Relaxed structures from a DFT study of interstitial P in Si2ON2 (Cmc21)

They can include metastable forms and reference structures, such as a clean host or a free molecule. Learned potentials proposed many of the starting structures, and made any amorphous part.

A periodic cell (N32O16PSi32, charge -2, atomic moments summing to 0.5 μB), relaxed in r2SCAN:
81
Lattice="8.8846 -5.5009 0 -8.8846 -5.5009 0 0 -5.5009 -9.712" pbc="T T T"
Si -2.887 -12.875 -9.709
Si 2.857 -12.875 -9.709
Si -1.604 -10.171 -9.693
Si 1.572 -10.171 -9.693
O -4.477 -12.588 -9.52
O 4.447 -12.588 -9.52
O -0.016 -9.868 -9.473
N -2.563 -14.425 -8.988
N 2.532 -14.424 -8.988
N -2.483 -8.887 -8.958
N 2.451 -8.886 -8.959
N -6.937 -11.649 -8.948
N -2.057 -11.61 -8.934
N 2.027 -11.61 -8.934
N 6.906 -11.649 -8.948
P -0.015 -13.522 -7.882
Si -2.866 -9.088 -7.289
Si 2.833 -9.087 -7.289
Si -6.018 -9.023 -7.285
Si 5.987 -9.023 -7.284
Si -1.607 -6.293 -7.279
Si 1.575 -6.292 -7.279
Si -1.404 -11.938 -7.226
Si 1.374 -11.938 -7.226
O -4.446 -9.39 -7.081
O 4.414 -9.388 -7.079
O -0.016 -6.574 -7.049
N -1.95 -10.309 -6.558
N 1.917 -10.309 -6.558
N -2.636 -13.013 -6.508
N 2.605 -13.012 -6.507
N -6.895 -10.305 -6.515
N 6.863 -10.305 -6.515
N -2.507 -7.554 -6.53
N 2.475 -7.553 -6.529
O -0.017 -11.748 -6.15
Si -1.539 -10.177 -4.904
Si 1.508 -10.176 -4.903
Si -2.859 -7.417 -4.853
Si 2.828 -7.415 -4.852
Si -1.596 -4.64 -4.864
Si 1.564 -4.639 -4.864
Si -5.988 -7.384 -4.85
Si 5.957 -7.384 -4.85
O -0.016 -4.324 -4.64
O -0.015 -9.725 -4.492
O -4.418 -7.086 -4.527
O 4.387 -7.084 -4.528
N -2.007 -11.645 -4.096
N 1.976 -11.644 -4.096
N -6.412 -8.898 -4.098
N -2.502 -8.929 -4.12
N 2.471 -8.928 -4.12
N 6.38 -8.899 -4.097
N -1.938 -6.159 -4.104
N 1.907 -6.158 -4.104
Si -2.901 -9.049 -2.456
Si 2.869 -9.049 -2.456
Si -7.316 -6.287 -2.451
Si 7.284 -6.287 -2.45
Si -1.587 -6.304 -2.426
Si 1.556 -6.303 -2.426
Si -2.859 -3.547 -2.429
Si 2.827 -3.546 -2.429
O -0.016 -12.073 -2.232
O -4.48 -9.345 -2.202
O 4.448 -9.345 -2.2
O -0.016 -6.629 -2.175
N -2.036 -10.311 -1.684
N 2.004 -10.31 -1.685
N -6.446 -7.549 -1.671
N -2.511 -7.548 -1.682
N 2.48 -7.547 -1.682
N 6.415 -7.55 -1.671
N -1.951 -4.793 -1.676
N 1.92 -4.792 -1.676
O -0.015 -9.99 -0.001
Si -7.291 -4.656 -0.029
Si 7.261 -4.656 -0.029
Si -2.867 -1.901 -0.004
Si 2.836 -1.9 -0.004
